Crystal record: In2AlGaAs3Sb (Amm2)

In2AlGaAs3Sb was derived from In2Ga2As3Sb (Pmm2; itself made from In4PAs3 by substitution) by replacing 50% of the Ga by Al in an ordered pattern, then rearranging the Al and Ga atoms into a pattern of space group Amm2.

Method
GPAW relaxed the cell in PBEsol, with GPAW's PBE PAW data sets, plane waves to 550 eV, Gaussian smearing of 0.02 eV. That geometry also served for the hybrid HSE03 (VASP). A copy was also relaxed with the machine-learned potential PET-MAD-S 1.6.

Computing times, on virtual CPUs of a shared server
Method | k-points | One run
PBEsol (GPAW) | 4×4×3 | 4 min on 4 CPUs
r2SCAN (VASP) | 4×4×3 | not given
HSE03 (VASP) | 2×2×2 | not given
PET-MAD-S 1.6 | n/a | under 1 s on 1 CPU
One run is the wall time to compute the 16-atom cell from scratch, at fixed geometry with those k-points, plus any analysis of its bands, orbitals and charges, which differs between methods.

Structure
data_In2AlGaAs3Sb
_symmetry_space_group_name_H-M 'Amm2'
_symmetry_Int_Tables_number 38
_cell_length_a 8.456
_cell_length_b 8.475
_cell_length_c 11.97
_cell_angle_alpha 90
_cell_angle_beta 90
_cell_angle_gamma 90
loop_
_atom_site_label
_atom_site_fract_x
_atom_site_fract_y
_atom_site_fract_z
Al1 0 0 0.5033
Ga1 0 0 0.0037
Ga2 0.5 0 0.4904
Al2 0.5 0 0.9857
As1 0.2432 0 0.3848
As2 0.2427 0 0.8834
As3 0 0.2505 0.1149
In1 0.2374 0.2492 0.2544
Sb1 0.5 0.2487 0.1166

Properties
Method | Band gap (eV) | Formation energy (eV/atom) | Volume per atom (Å³) | Bulk modulus (GPa)
PBEsol | 0.09 | −0.211 | 26.81 | n/a
HSE03 | 0.73 | n/a | n/a | n/a
PET-MAD-S 1.6 | n/a | −0.364 | 27.04 | 56

The PBEsol gap is so narrow that the bands may be crossed or inverted. The tight-binding model GFN1-xTB has no result, as it failed a test of convergence.

Stability
At 0 K, PET-MAD-S 1.6 finds no imaginary vibration at the zone centre. In PBEsol another ordering, of space group Pmm2, lies 9 meV/atom lower.